Monoclinic Sc4TiN4P from first principles

The starting structure is that of ScN (Fm-3m), with 1/5 of the N replaced by P and 1/5 of the Sc replaced by Ti in one ordered arrangement.

The geometry is from PBEsol (VASP, 520 eV cutoff) under symmetry constraints. Values from the machine-learned potential MACE-MPA-0 follow a separate relaxation.

Computing times, on virtual CPUs of a shared server
Method | k-points | One run
PBEsol (VASP) | 11×11×11 | 3.5 min on 16 CPUs
MACE-MPA-0 | n/a | under 1 s on 1 CPU
One run is the wall time to compute the 10-atom cell from scratch, at fixed geometry with those k-points, plus any analysis of its bands, orbitals and charges, which differs between methods.

The density of states is a broadened average over interpolated bands, and can be 20% or more from the value at the Fermi level itself. The formation energy's elemental references include orthorhombic P. The k-mesh alone can make changes of about 3% in the density of states, so its trend here is hardly resolved.

{"space_group": "Cm (No. 8)", "abc_angstrom": [10.701, 3.183, 8.129], "angles": [90, 118.89, 90], "sites": [["N", "2a", 0.1913, 0, 0.2787], ["N", "2a", 0.8095, 0, 0.7104], ["N", "2a", 0.5921, 0, 0.8937], ["N", "2a", 0.396, 0, 0.0931], ["P", "2a", 0.9923, 0, 0.502], ["Sc", "2a", 0.9979, 0, 0.0041], ["Sc", "2a", 0.7869, 0, 0.1747], ["Sc", "2a", 0.6151, 0, 0.3832], ["Sc", "2a", 0.2103, 0, 0.8121], ["Ti", "2a", 0.4087, 0, 0.648]]}

Method | Formation energy (eV/atom) | Volume per atom (Å³) | Bulk modulus (GPa) | Density of states at E_F (states/eV per atom)
PBEsol | −1.806 | 12.12 | n/a | 0.20
MACE-MPA-0 | −1.696 | 12.33 | 133 | n/a

It has no band gap in PBEsol, and the states at the Fermi level are mainly Sc d and Ti d.

At 0 K, MACE-MPA-0 finds no imaginary vibration in a supercell of 80 atoms.